Relaxed structures: Pt2AuZn3

In Pt2AuZn3 at 3 GPa, every Zn atom was replaced by Li, Mg, Ag or Hg. Each began in the structure of Pt2AuZn3, and the atoms and the lattice relaxed at 3 GPa within its symmetry.

Pt2AuZn3 (P4/mmm), at 3 GPa, relaxed in LDA (VASP):
{"group": "P4/mmm", "cell": {"a": 2.798, "c": 10.676}, "sites": [["Au", "1a", 0, 0, 0], ["Pt", "2g", 0, 0, 0.3376], ["Zn", "1d", 0.5, 0.5, 0.5], ["Zn", "2h", 0.5, 0.5, 0.1781]]}

Pt2AuZn3 (P4/mmm), at 3 GPa, relaxed in BEEF-vdW (VASP):
{"group": "P4/mmm", "cell": {"a": 2.897, "c": 10.869}, "sites": [["Au", "1a", 0, 0, 0], ["Pt", "2g", 0, 0, 0.3382], ["Zn", "1d", 0.5, 0.5, 0.5], ["Zn", "2h", 0.5, 0.5, 0.1798]]}

Pt2AuZn3 (P4/mmm), at 3 GPa, relaxed in r2SCAN+SOC (our DFT code):
{"group": "P4/mmm", "cell": {"a": 2.83, "c": 10.776}, "sites": [["Au", "1a", 0, 0, 0], ["Pt", "2g", 0, 0, 0.3378], ["Zn", "1d", 0.5, 0.5, 0.5], ["Zn", "2h", 0.5, 0.5, 0.179]]}

Pt2AuZn3 (P4/mmm), at 3 GPa, relaxed in HISS (our DFT code):
{"group": "P4/mmm", "cell": {"a": 2.831, "c": 10.832}, "sites": [["Au", "1a", 0, 0, 0], ["Pt", "2g", 0, 0, 0.3391], ["Zn", "1d", 0.5, 0.5, 0.5], ["Zn", "2h", 0.5, 0.5, 0.1824]]}

Pt2AuZn3 (P4/mmm), at 3 GPa, relaxed in vdW-DF-C09 (SIESTA):
{"group": "P4/mmm", "cell": {"a": 2.837, "c": 10.678}, "sites": [["Au", "1a", 0, 0, 0], ["Pt", "2g", 0, 0, 0.3381], ["Zn", "1d", 0.5, 0.5, 0.5], ["Zn", "2h", 0.5, 0.5, 0.179]]}

Pt2AuLi3 (P4/mmm), at 3 GPa, relaxed in r2SCAN (our DFT code) (doubtful):
{"group": "P4/mmm", "cell": {"a": 2.736, "c": 10.81}, "sites": [["Au", "1a", 0, 0, 0], ["Li", "1d", 0.5, 0.5, 0.5], ["Li", "2h", 0.5, 0.5, 0.1781], ["Pt", "2g", 0, 0, 0.3358]]}

Pt2AuLi3 (P4/mmm), at 3 GPa, relaxed in PBEsol (our DFT code):
{"group": "P4/mmm", "cell": {"a": 2.712, "c": 10.825}, "sites": [["Au", "1a", 0, 0, 0], ["Li", "1d", 0.5, 0.5, 0.5], ["Li", "2h", 0.5, 0.5, 0.1763], ["Pt", "2g", 0, 0, 0.3353]]}

Pt2AuLi3 (P4/mmm), at 3 GPa, relaxed in LDA (VASP):
{"group": "P4/mmm", "cell": {"a": 2.699, "c": 10.581}, "sites": [["Au", "1a", 0, 0, 0], ["Li", "1d", 0.5, 0.5, 0.5], ["Li", "2h", 0.5, 0.5, 0.1758], ["Pt", "2g", 0, 0, 0.3353]]}

Pt2AuLi3 (P4/mmm), at 3 GPa, relaxed in r2SCAN+SOC (our DFT code):
{"group": "P4/mmm", "cell": {"a": 2.714, "c": 10.972}, "sites": [["Au", "1a", 0, 0, 0], ["Li", "1d", 0.5, 0.5, 0.5], ["Li", "2h", 0.5, 0.5, 0.1766], ["Pt", "2g", 0, 0, 0.3351]]}

Pt2AuLi3 (P4/mmm), at 3 GPa, relaxed in HSE06 (our DFT code):
{"group": "P4/mmm", "cell": {"a": 2.754, "c": 10.637}, "sites": [["Au", "1a", 0, 0, 0], ["Li", "1d", 0.5, 0.5, 0.5], ["Li", "2h", 0.5, 0.5, 0.1796], ["Pt", "2g", 0, 0, 0.3373]]}

Pt2AuLi3 (P4/mmm), at 3 GPa, relaxed in vdW-DF-C09 (SIESTA):
{"group": "P4/mmm", "cell": {"a": 2.735, "c": 10.689}, "sites": [["Au", "1a", 0, 0, 0], ["Li", "1d", 0.5, 0.5, 0.5], ["Li", "2h", 0.5, 0.5, 0.1758], ["Pt", "2g", 0, 0, 0.3353]]}

Pt2AuMg3 (P4/mmm), at 3 GPa, relaxed in r2SCAN (our DFT code):
{"group": "P4/mmm", "cell": {"a": 3.02, "c": 10.343}, "sites": [["Au", "1a", 0, 0, 0], ["Mg", "1d", 0.5, 0.5, 0.5], ["Mg", "2h", 0.5, 0.5, 0.1774], ["Pt", "2g", 0, 0, 0.3373]]}

Pt2AuMg3 (P4/mmm), at 3 GPa, relaxed in PBEsol (our DFT code):
{"group": "P4/mmm", "cell": {"a": 2.996, "c": 10.412}, "sites": [["Au", "1a", 0, 0, 0], ["Mg", "1d", 0.5, 0.5, 0.5], ["Mg", "2h", 0.5, 0.5, 0.177], ["Pt", "2g", 0, 0, 0.3372]]}

Pt2AuMg3 (P4/mmm), at 3 GPa, relaxed in LDA (VASP):
{"group": "P4/mmm", "cell": {"a": 2.975, "c": 10.29}, "sites": [["Au", "1a", 0, 0, 0], ["Mg", "1d", 0.5, 0.5, 0.5], ["Mg", "2h", 0.5, 0.5, 0.1764], ["Pt", "2g", 0, 0, 0.3369]]}

Pt2AuMg3 (P4/mmm), at 3 GPa, relaxed in r2SCAN+SOC (our DFT code):
{"group": "P4/mmm", "cell": {"a": 3.0, "c": 10.438}, "sites": [["Au", "1a", 0, 0, 0], ["Mg", "1d", 0.5, 0.5, 0.5], ["Mg", "2h", 0.5, 0.5, 0.1772], ["Pt", "2g", 0, 0, 0.3372]]}

Pt2AuMg3 (P4/mmm), at 3 GPa, relaxed in HSE06 (our DFT code):
{"group": "P4/mmm", "cell": {"a": 3.015, "c": 10.432}, "sites": [["Au", "1a", 0, 0, 0], ["Mg", "1d", 0.5, 0.5, 0.5], ["Mg", "2h", 0.5, 0.5, 0.179], ["Pt", "2g", 0, 0, 0.3381]]}

Pt2AuMg3 (P4/mmm), at 3 GPa, relaxed in vdW-DF-C09 (SIESTA):
{"group": "P4/mmm", "cell": {"a": 3.038, "c": 10.263}, "sites": [["Au", "1a", 0, 0, 0], ["Mg", "1d", 0.5, 0.5, 0.5], ["Mg", "2h", 0.5, 0.5, 0.1767], ["Pt", "2g", 0, 0, 0.3374]]}

Pt2AuAg3 (P4/mmm), at 3 GPa, relaxed in r2SCAN (our DFT code):
{"group": "P4/mmm", "cell": {"a": 2.795, "c": 12.465}, "sites": [["Ag", "1d", 0.5, 0.5, 0.5], ["Ag", "2h", 0.5, 0.5, 0.1718], ["Au", "1a", 0, 0, 0], ["Pt", "2g", 0, 0, 0.3355]]}

Pt2AuAg3 (P4/mmm), at 3 GPa, relaxed in PBEsol (our DFT code):
{"group": "P4/mmm", "cell": {"a": 2.775, "c": 12.299}, "sites": [["Ag", "1d", 0.5, 0.5, 0.5], ["Ag", "2h", 0.5, 0.5, 0.1712], ["Au", "1a", 0, 0, 0], ["Pt", "2g", 0, 0, 0.3353]]}

Pt2AuAg3 (P4/mmm), at 3 GPa, relaxed in LDA (VASP):
{"group": "P4/mmm", "cell": {"a": 2.757, "c": 12.18}, "sites": [["Ag", "1d", 0.5, 0.5, 0.5], ["Ag", "2h", 0.5, 0.5, 0.1709], ["Au", "1a", 0, 0, 0], ["Pt", "2g", 0, 0, 0.3352]]}

Pt2AuAg3 (P4/mmm), at 3 GPa, relaxed in r2SCAN+SOC (our DFT code):
{"group": "P4/mmm", "cell": {"a": 2.785, "c": 12.515}, "sites": [["Ag", "1d", 0.5, 0.5, 0.5], ["Ag", "2h", 0.5, 0.5, 0.1713], ["Au", "1a", 0, 0, 0], ["Pt", "2g", 0, 0, 0.3352]]}

Pt2AuAg3 (P4/mmm), at 3 GPa, relaxed in HSE06 (our DFT code):
{"group": "P4/mmm", "cell": {"a": 2.805, "c": 12.418}, "sites": [["Ag", "1d", 0.5, 0.5, 0.5], ["Ag", "2h", 0.5, 0.5, 0.1724], ["Au", "1a", 0, 0, 0], ["Pt", "2g", 0, 0, 0.3356]]}

Pt2AuAg3 (P4/mmm), at 3 GPa, relaxed in vdW-DF-C09 (SIESTA):
{"group": "P4/mmm", "cell": {"a": 2.783, "c": 12.371}, "sites": [["Ag", "1d", 0.5, 0.5, 0.5], ["Ag", "2h", 0.5, 0.5, 0.1725], ["Au", "1a", 0, 0, 0], ["Pt", "2g", 0, 0, 0.3358]]}

Pt2AuHg3 (P4/mmm), at 3 GPa, relaxed in r2SCAN (our DFT code):
{"group": "P4/mmm", "cell": {"a": 2.979, "c": 12.073}, "sites": [["Au", "1a", 0, 0, 0], ["Hg", "1d", 0.5, 0.5, 0.5], ["Hg", "2h", 0.5, 0.5, 0.1769], ["Pt", "2g", 0, 0, 0.3382]]}

Pt2AuHg3 (P4/mmm), at 3 GPa, relaxed in PBEsol (our DFT code):
{"group": "P4/mmm", "cell": {"a": 2.949, "c": 11.984}, "sites": [["Au", "1a", 0, 0, 0], ["Hg", "1d", 0.5, 0.5, 0.5], ["Hg", "2h", 0.5, 0.5, 0.1758], ["Pt", "2g", 0, 0, 0.3377]]}

Pt2AuHg3 (P4/mmm), at 3 GPa, relaxed in LDA (VASP):
{"group": "P4/mmm", "cell": {"a": 2.932, "c": 11.97}, "sites": [["Au", "1a", 0, 0, 0], ["Hg", "1d", 0.5, 0.5, 0.5], ["Hg", "2h", 0.5, 0.5, 0.1751], ["Pt", "2g", 0, 0, 0.3374]]}

Pt2AuHg3 (P4/mmm), at 3 GPa, relaxed in BEEF-vdW (VASP):
{"group": "P4/mmm", "cell": {"a": 3.039, "c": 12.353}, "sites": [["Au", "1a", 0, 0, 0], ["Hg", "1d", 0.5, 0.5, 0.5], ["Hg", "2h", 0.5, 0.5, 0.1777], ["Pt", "2g", 0, 0, 0.3388]]}

Pt2AuHg3 (P4/mmm), at 3 GPa, relaxed in r2SCAN+SOC (our DFT code):
{"group": "P4/mmm", "cell": {"a": 2.967, "c": 12.061}, "sites": [["Au", "1a", 0, 0, 0], ["Hg", "1d", 0.5, 0.5, 0.5], ["Hg", "2h", 0.5, 0.5, 0.1765], ["Pt", "2g", 0, 0, 0.3379]]}

Pt2AuHg3 (P4/mmm), at 3 GPa, relaxed in HSE06 (our DFT code):
{"group": "P4/mmm", "cell": {"a": 2.988, "c": 11.959}, "sites": [["Au", "1a", 0, 0, 0], ["Hg", "1d", 0.5, 0.5, 0.5], ["Hg", "2h", 0.5, 0.5, 0.1774], ["Pt", "2g", 0, 0, 0.3381]]}

Pt2AuHg3 (P4/mmm), at 3 GPa, relaxed in HISS (our DFT code):
{"group": "P4/mmm", "cell": {"a": 2.982, "c": 11.923}, "sites": [["Au", "1a", 0, 0, 0], ["Hg", "1d", 0.5, 0.5, 0.5], ["Hg", "2h", 0.5, 0.5, 0.1775], ["Pt", "2g", 0, 0, 0.3381]]}

Pt2AuHg3 (P4/mmm), at 3 GPa, relaxed in vdW-DF-C09 (SIESTA):
{"group": "P4/mmm", "cell": {"a": 2.95, "c": 12.071}, "sites": [["Au", "1a", 0, 0, 0], ["Hg", "1d", 0.5, 0.5, 0.5], ["Hg", "2h", 0.5, 0.5, 0.1744], ["Pt", "2g", 0, 0, 0.337]]}
